Crystal record: TiPtAuAg (I-4m2)

TiPtAuAg was derived from TiPtAuCu (I-4m2) by replacing Cu by Ag.

How was it computed?
Structure relaxed by r2SCAN in our DFT code. Relaxed separately: PBEsol (our DFT code).

Computing times, on virtual CPUs of a shared AMD EPYC server
Method | k-points | One run
r2SCAN (our DFT code) | 13×13×13 | 95 s on 1 CPU
PBEsol (our DFT code) | 13×13×13 | 78 s on 1 CPU
MS2 (GPAW) | 13×13×13 | not given
HSE06 (our DFT code) | 11×11×11 | 55 s on 8 CPUs
One run is the wall time to compute the 4-atom cell from scratch, at fixed geometry with those k-points, plus any analysis of its bands, orbitals and charges, which differs between methods.

The plasma energy is the unscreened one, from the bands' slopes on the Fermi surface, which was sampled on a fine grid of its own, and not on the k-mesh. It is not the plasmon's energy, which is shifted by transitions between bands. Among metals that have been measured, Drude fits to optical data mostly come within 10% of such values for simple and noble metals. They are up to about 40% lower for transition metals and their compounds, and lower still for strongly correlated ones. The mean over directions is a root mean square, and can be far from the value in any one direction: here the values in the basal plane and along c differ by a factor of up to 2.1. Spin-orbit coupling can matter with Au and Pt: in tests on metals with 5d elements, it lowered the plasma energy by 5% typically and 17% at most. The resistivity is only the part that phonons cause in a perfect, ordered crystal, by the Boltzmann equation with harmonic phonons and no thermal expansion. In tests, half of 74 compounds measured 1.1 to 2 times r2SCAN's value, or 1.2 to 2.1 times PBEsol's, in part from their defects. A quarter measured more, carbides often several times as much, and a few about a third less than was computed. Spin-orbit coupling is left out, and can matter with Au or Pt: in tests with Ta, W, Re, Ir and Pt, leaving it out put the resistivity 4 to 36% low. The mean over directions is the inverse of the mean conductivity, and is near a polycrystal's value.

Where are the atoms?
The crystal is tetragonal (I-4m2). Its primitive cell in JSON:
{"lattice_angstrom": [[-2.0243, 2.0243, 3.9234], [2.0243, -2.0243, 3.9234], [2.0243, 2.0243, -3.9234]], "species": ["Ti", "Ag", "Pt", "Au"], "fractional": [[0.0, 0.0, 0.0], [0.5, 0.5, 0.0], [0.25, 0.75, 0.5], [0.75, 0.25, 0.5]]}

What does the calculation predict?
Method | Formation energy (eV/atom) | Volume per atom (Å³) | Resistivity from phonons at 300 K (mean over directions), in μΩ cm | Drude plasma energy (mean over directions), in eV
r2SCAN | −0.410 | 16.08 | n/a | 2.35
PBEsol | −0.413 | 15.68 | 57.1 | 2.26

It has no band gap in r2SCAN. It has none in HSE06 either.

What is known of its stability?
At 0 K, PBEsol finds no imaginary vibration in a supercell of 500 atoms.